Li4PF (R-3m)

Li4PF was modelled from Li4PCl (R-3m; itself made from Li2S by substitution) by replacing Cl by F.

How was it computed?
Structure relaxed by PBE in the program VASP. Also run on that structure: the hybrid HSE06@PBE (GPAW). Relaxed separately: the machine-learned potential SevenNet-l3i5.

Computing times, on virtual CPUs of a shared server
Method | k-points | One run
PBE (VASP) | 8×8×8 | not given
HSE06@PBE (GPAW) | 4×4×4 | 57 s on 1 CPU
SevenNet-l3i5 | n/a | under 1 s on 1 CPU
One run is the wall time to compute the 6-atom cell from scratch, at fixed geometry with those k-points, plus any analysis of its bands, orbitals and charges, which differs between methods.

An atom moved by 1.5 Å as the cell relaxed, so its bonds may not be those that it was built with. The cell's proportions changed by 40% as it relaxed. A machine-learned potential finds that this structure, once disturbed, distorts and gains at least 163 meV per atom. The formation energy's elemental references include orthorhombic P.

Where are the atoms?
The crystal is trigonal (R-3m). Its primitive cell in POSCAR format:
Li4PF
1.0
-4.1405 0 0
2.0702 -3.5857 0
2.0702 1.1952 5.0438
Li P F
4 1 1
Direct
0.4232 0.2116 0.6347
0.7597 0.3799 0.1396
0.2403 0.6201 0.8604
0.5768 0.7884 0.3653
0 0 0
0 0.5 0.5

What does the calculation predict?
Property | Method and value
Band gap (eV) | PBE gives 1.34, HSE06@PBE gives 2.05
Formation energy (eV/atom) | PBE gives −1.260, SevenNet-l3i5 gives −1.245
Volume per atom (Å³) | PBE gives 12.48, SevenNet-l3i5 gives 12.54
Harmonic-mean electron mass (m_e) | PBE gives 0.415
Harmonic-mean hole mass (m_e) | PBE gives 0.46
Highest TO phonon at Γ (cm⁻¹) | PBE gives 570, SevenNet-l3i5 gives 587

In PBE the gap is direct; the valence edge is mainly P p; the conduction edge is mainly Li s and P s.

What is known of its stability?
At 0 K, PBE finds it unstable, with imaginary vibration at the zone centre (down to 182i cm⁻¹).